Relaxed structures: InGaZnO4

In InGaZnO4, a fraction x of the Ga atoms was replaced by Al. Every composition used one cell of 14 atoms with 2 of these sites, and the atoms and the lattice relaxed.

InAlZnO4 (R3m), relaxed in PBE (Quantum ESPRESSO):
{"group": "R3m", "cell": {"a": 3.29, "c": 25.919}, "sites": [["Al", "3a", 0, 0, 0.787], ["In", "3a", 0, 0, 0.0046], ["O", "3a", 0, 0, 0.1203], ["O", "3a", 0, 0, 0.2954], ["O", "3a", 0, 0, 0.7138], ["O", "3a", 0, 0, 0.8604], ["Zn", "3a", 0, 0, 0.2185]]}
